Relaxed structures: NbMoN2

One point defect at a time was put into NbMoN2: Mo-on-Nb antisite (site 2 of 2); Mo vacancy (site 2 of 2). The perfect cell has 32 atoms. Its lattice was held, and the atoms relaxed.

A neutral Mo-on-Nb antisite (site 2 of 2) in NbMoN2 (P3m1), 32-atom cell, relaxed in PBE:
{"group": "P3m1", "cell": {"a": 5.802, "c": 11.522}, "sites": [["Mo", "1a", 0, 0, 0.0002], ["Mo", "1a", 0, 0, 0.2478], ["Mo", "1a", 0, 0, 0.4987], ["Mo", "3d", 0.0141, 0.5071, 0.0006], ["Mo", "3d", 0.5001, 0.0002, 0.2478], ["N", "1b", "1/3", "2/3", 0.1318], ["N", "1b", "1/3", "2/3", 0.3654], ["N", "1c", "2/3", "1/3", 0.6288], ["N", "1c", "2/3", "1/3", 0.8807], ["N", "3d", 0.1663, 0.3327, 0.6273], ["N", "3d", 0.1666, 0.3333, 0.8763], ["N", "3d", 0.332, 0.166, 0.3661], ["N", "3d", 0.3341, 0.1671, 0.1295], ["Nb", "1a", 0, 0, 0.7513], ["Nb", "3d", 0.0003, 0.5002, 0.499], ["Nb", "3d", 0.5007, 0.0014, 0.7518]]}

A neutral Mo vacancy (site 2 of 2) in NbMoN2 (P3m1), 32-atom cell, relaxed in PBE:
{"group": "P3m1", "cell": {"a": 5.802, "c": 11.522}, "sites": [["Mo", "1a", 0, 0, 0.2399], ["Mo", "3d", 0.0248, 0.5124, 0.9986], ["Mo", "3d", 0.5028, 0.0056, 0.2457], ["N", "1b", "1/3", "2/3", 0.1312], ["N", "1b", "1/3", "2/3", 0.363], ["N", "1c", "2/3", "1/3", 0.6277], ["N", "1c", "2/3", "1/3", 0.8841], ["N", "3d", 0.1665, 0.333, 0.6303], ["N", "3d", 0.1719, 0.3437, 0.8784], ["N", "3d", 0.3319, 0.1659, 0.3631], ["N", "3d", 0.3398, 0.1699, 0.1296], ["Nb", "1a", 0, 0, 0.4999], ["Nb", "1a", 0, 0, 0.7602], ["Nb", "3d", 0.0005, 0.5003, 0.7534], ["Nb", "3d", 0.5004, 0.0008, 0.4986]]}
